Relaxed structures: LaSn

In LaSn, every La atom was replaced by Mg or Gd. Each began in the structure of LaSn, and the atoms and the lattice relaxed within its symmetry.

LaSn (Pm-3m), unstable to distortion according to a learned potential, relaxed in PBEsol (our DFT code):
{"group": "Pm-3m", "cell": {"a": 3.902}, "sites": [["La", "1a", 0, 0, 0], ["Sn", "1b", 0.5, 0.5, 0.5]]}

LaSn (Pm-3m), unstable to distortion according to a learned potential, relaxed in PBEsol+U (VASP):
{"group": "Pm-3m", "cell": {"a": 3.903}, "sites": [["La", "1a", 0, 0, 0], ["Sn", "1b", 0.5, 0.5, 0.5]]}

LaSn (Pm-3m), unstable to distortion according to a learned potential, relaxed in WC (SIESTA):
{"group": "Pm-3m", "cell": {"a": 3.925}, "sites": [["La", "1a", 0, 0, 0], ["Sn", "1b", 0.5, 0.5, 0.5]]}

MgSn (Pm-3m), relaxed in PBEsol (our DFT code):
{"group": "Pm-3m", "cell": {"a": 3.611}, "sites": [["Mg", "1a", 0, 0, 0], ["Sn", "1b", 0.5, 0.5, 0.5]]}

MgSn (Pm-3m), relaxed in PBEsol+U (VASP):
{"group": "Pm-3m", "cell": {"a": 3.615}, "sites": [["Mg", "1a", 0, 0, 0], ["Sn", "1b", 0.5, 0.5, 0.5]]}

MgSn (Pm-3m), relaxed in HSE06 (our DFT code):
{"group": "Pm-3m", "cell": {"a": 3.628}, "sites": [["Mg", "1a", 0, 0, 0], ["Sn", "1b", 0.5, 0.5, 0.5]]}

MgSn (Pm-3m), relaxed in WC (SIESTA):
{"group": "Pm-3m", "cell": {"a": 3.642}, "sites": [["Mg", "1a", 0, 0, 0], ["Sn", "1b", 0.5, 0.5, 0.5]]}

GdSn (Pm-3m), spin-polarized, unstable to distortion according to a learned potential, relaxed in PBEsol (our DFT code):
{"group": "Pm-3m", "cell": {"a": 3.759}, "sites": [["Gd", "1a", 0, 0, 0], ["Sn", "1b", 0.5, 0.5, 0.5]]}

GdSn (Pm-3m), spin-polarized, unstable to distortion according to a learned potential, relaxed in PBEsol+U (VASP):
{"group": "Pm-3m", "cell": {"a": 3.762}, "sites": [["Gd", "1a", 0, 0, 0], ["Sn", "1b", 0.5, 0.5, 0.5]]}

GdSn (Pm-3m), spin-polarized, unstable to distortion according to a learned potential, relaxed in r2SCAN (VASP):
{"group": "Pm-3m", "cell": {"a": 3.804}, "sites": [["Gd", "1a", 0, 0, 0], ["Sn", "1b", 0.5, 0.5, 0.5]]}

GdSn (Pm-3m), spin-polarized, unstable to distortion according to a learned potential, relaxed in HSE06 (our DFT code):
{"group": "Pm-3m", "cell": {"a": 3.813}, "sites": [["Gd", "1a", 0, 0, 0], ["Sn", "1b", 0.5, 0.5, 0.5]]}

GdSn (Pm-3m), held on the lattice of LaSn, spin-polarized, relaxed in PBEsol (our DFT code):
{"group": "Pm-3m", "cell": {"a": 3.902}, "sites": [["Gd", "1a", 0, 0, 0], ["Sn", "1b", 0.5, 0.5, 0.5]]}

GdSn (Pm-3m), held on the lattice of LaSn, spin-polarized, relaxed in PBEsol+U (VASP):
{"group": "Pm-3m", "cell": {"a": 3.903}, "sites": [["Gd", "1a", 0, 0, 0], ["Sn", "1b", 0.5, 0.5, 0.5]]}

GdSn (Pm-3m), held on the lattice of LaSn, spin-polarized, relaxed in r2SCAN (VASP):
{"group": "Pm-3m", "cell": {"a": 3.971}, "sites": [["Gd", "1a", 0, 0, 0], ["Sn", "1b", 0.5, 0.5, 0.5]]}

GdSn (Pm-3m), held on the lattice of LaSn, spin-polarized, relaxed in HSE06 (our DFT code):
{"group": "Pm-3m", "cell": {"a": 3.962}, "sites": [["Gd", "1a", 0, 0, 0], ["Sn", "1b", 0.5, 0.5, 0.5]]}
